Relaxed structures: ZnFe2HfO6

One point defect at a time was put into ZnFe2HfO6: O vacancy (site 2 of 2); Zn vacancy. The perfect cell has 40 atoms. Its lattice was held, and the atoms relaxed.

A neutral O vacancy (site 2 of 2) in ZnFe2HfO6 (R3), 40-atom cell, spin-polarized, relaxed in PBE:
39
Lattice="-5.208 -3.0068 4.6882 -5.208 3.0068 -4.6882 0 -6.0137 -4.6882" pbc="T T T"
Hf -5.169 -3.053 -9.228
Zn -2.628 -4.503 -6.985
Zn -5.225 -0.038 -6.957
Zn -7.798 -4.509 -6.95
Fe -5.205 -3.003 -6.267
O -6.194 -4.455 -5.378
O -3.449 -3.161 -5.396
O -5.948 -1.429 -5.379
Hf -7.836 -1.488 -4.564
Hf -2.619 -1.487 -4.55
Hf -5.096 -5.875 -4.417
Fe -2.495 -4.488 -3.951
Fe -7.805 -4.506 -3.916
Fe -5.228 -0.023 -3.906
O -6.759 -5.962 -3.095
O -1.552 -5.927 -3.061
O -9.543 -4.719 -3.062
O -4.295 -4.666 -3.075
O -1.887 -2.872 -3.069
O -4.517 1.593 -3.06
O -7.086 -2.893 -3.044
O -4.195 -1.429 -3.029
O -6.97 -0.21 -3.038
Zn -5.221 -3.02 -2.273
Fe -7.98 -1.516 -1.685
Fe -2.606 -1.506 -1.588
Fe -5.236 -6.035 -1.513
O -6.194 -7.46 -0.659
O -3.46 -6.168 -0.717
O -5.972 -4.363 -0.73
O -8.818 -2.933 -0.688
O -3.642 -2.919 -0.715
O -0.872 -1.657 -0.709
O -8.522 0.056 -0.704
O -3.332 0.073 -0.722
Fe -5.218 -3.001 0.805
O -4.183 -4.499 1.563
O -6.968 -3.149 1.575
O -4.519 -1.415 1.599

A neutral Zn vacancy in ZnFe2HfO6 (R3), 40-atom cell, spin-polarized, relaxed in PBE:
{"group": "R3", "cell": {"a": 10.416, "c": 14.065}, "sites": [["Fe", "3a", 0, 0, 0.218], ["Fe", "3a", 0, 0, 0.7073], ["Fe", "9b", 0.0025, 0.4996, 0.7244], ["Fe", "9b", 0.0203, 0.5109, 0.2225], ["Hf", "3a", 0, 0, 0.0041], ["Hf", "9b", 0.0053, 0.5006, 0.0107], ["O", "9b", 0.0034, 0.8198, 0.9489], ["O", "9b", 0.0035, 0.8522, 0.6246], ["O", "9b", 0.0058, 0.1514, 0.1143], ["O", "9b", 0.0073, 0.322, 0.9481], ["O", "9b", 0.0124, 0.6948, 0.4526], ["O", "9b", 0.0136, 0.2138, 0.4513], ["O", "9b", 0.1572, 0.0111, 0.7722], ["O", "9b", 0.1747, 0.1562, 0.2848], ["Zn", "9b", 0.0059, 0.5052, 0.5064]]}
